Orthorhombic Na4Ag2PSb from first principles

The starting structure is a calculated one from the Open Quantum Materials Database.

Our DFT code relaxed the cell in r2SCAN, with our DFT code's soft PAW datasets, plane waves to 500 eV, Gaussian smearing of 0.1 eV. That geometry also served for the hybrid HSE06 (VASP). A copy was also relaxed with PBEsol (our DFT code) and the machine-learned potential PET-OMat-S.

Computing times, on virtual CPUs of a shared AMD EPYC server
Method | k-points | One run
r2SCAN (our DFT code) | 7×7×7 | 2.7 min on 1 CPU
PBEsol (our DFT code) | 7×7×7 | 89 s on 1 CPU
MS1 (VASP) | 7×7×7 | not given
r2SCAN+SOC (our DFT code) | 7×7×7 | 5 min on 2 CPUs
HSE06 (VASP) | 4×4×4 | not given
HSE12s (our DFT code) | 7×7×7 | 2.5 min on 8 CPUs
PET-OMat-S | n/a | under 1 s on 1 CPU
One run is the wall time to compute the 8-atom cell from scratch, at fixed geometry with those k-points, plus any analysis of its bands, orbitals and charges, which differs between methods.

Spin-orbit coupling is left out of the properties listed below, though the crystal holds Sb. The formation energy's elemental references include orthorhombic P.

The crystal is orthorhombic (Amm2). Its primitive cell in POSCAR format:
Na4Ag2PSb
1.0
5.6399 0 0
0 4.4776 3.7826
0 -4.4776 3.7826
Na P Ag Sb
4 1 2 1
Direct
0 0.1735 0.8311
0 0.8311 0.1735
0.5 0.471 0.1078
0.5 0.1078 0.471
0.5 0.9384 0.9384
0.2518 0.674 0.674
0.7482 0.674 0.674
0 0.3704 0.3704

Property | r2SCAN | HSE06 | PBEsol | PET-OMat-S
Band gap (eV) | 0.94 | 1.17 | 0.57 | n/a
Formation energy (eV/atom) | −0.429 | n/a | −0.326 | −0.351
Volume per atom (Å³) | 23.88 | n/a | 23.45 | 24.59
Bulk modulus (GPa) | n/a | n/a | 30 | 26
Harmonic-mean hole mass (m_e) | 0.52 | n/a | 0.40 | n/a
Shear modulus (GPa) | n/a | n/a | 17 | 14
Debye temperature from elasticity (K) | n/a | n/a | 233 | 214
Highest TO phonon at Γ (cm⁻¹) | 302 | n/a | 306 | 288

In r2SCAN the gap is nearly direct; the valence edge is mainly P p and Sb p.

At 0 K, r2SCAN finds no imaginary vibration at the zone centre.